Computed properties of GaAl5N5Sb (R3)

This crystal was derived from GaAl5N5P (R3; itself made from AlN by substitution) by replacing P by Sb.

Method
Structure relaxed by r2SCAN in the program VASP. Also run on that structure: the hybrid HSE06 (VASP). Relaxed separately: PBEsol (VASP).

Computing times, on virtual CPUs of a shared Intel Xeon server
Method | k-points | One run
r2SCAN (VASP) | 5×5×5 | not given
PBEsol (VASP) | 5×5×5 | not given
r2SCAN+D3(BJ) (GPAW) | 5×5×5 | 19 min on 2 CPUs
r2SCANh (VASP) | 3×3×3 | not given
HSE06 (VASP) | 3×3×3 | not given
One run is the wall time to compute the 12-atom cell from scratch, at fixed geometry with those k-points, plus any analysis of its bands, orbitals and charges, which differs between methods.

Spin-orbit coupling is left out of the properties listed below, though the crystal holds Sb. The thermal expansion is from quasi-harmonic theory to first order, for the perfect crystal. Against 74 measured crystals, r2SCAN's mean coefficient was typically 10% off, and one time in ten 30% or more. PBEsol's was no worse, at 9% and 21%. The phonons were computed in supercells, with k-meshes of their own. The learned potential's expansion is only a rough guide: typically 10% off PBEsol's, and at times a third or more.

Structure
The crystal is trigonal (R3). Its primitive cell in extended XYZ format, in Å:
12
Lattice="2.8782 1.6617 5.3709 -2.8782 1.6617 5.3709 0 -3.3235 5.3709" pbc="T T T"
N 0.977 1.749 7.38
N 0 0 15.593
N 1.026 -1.72 7.38
N 0 0 9.984
N -2.003 -0.029 7.38
Al 0 0 2.398
Al 0.506 1.613 10.841
Al 1.144 -1.245 10.841
Al 0 0 7.915
Al -1.65 -0.368 10.841
Sb 0 0 4.828
Ga 0 0 13.542

Properties
Method | Band gap (eV) | Formation energy (eV/atom) | Volume per atom (Å³) | Mean linear thermal expansion coefficient at 300 K (10⁻⁶/K)
r2SCAN | 1.36 | −0.857 | 12.84 | 4.39
HSE06 | 1.81 | n/a | n/a | n/a
PBEsol | 0.90 | −0.762 | 12.82 | 4.42

In r2SCAN the valence edge is mainly N p and Sb p; the conduction edge is mainly N s and Al s.

Stability
At 0 K, r2SCAN finds no imaginary vibration at the zone centre.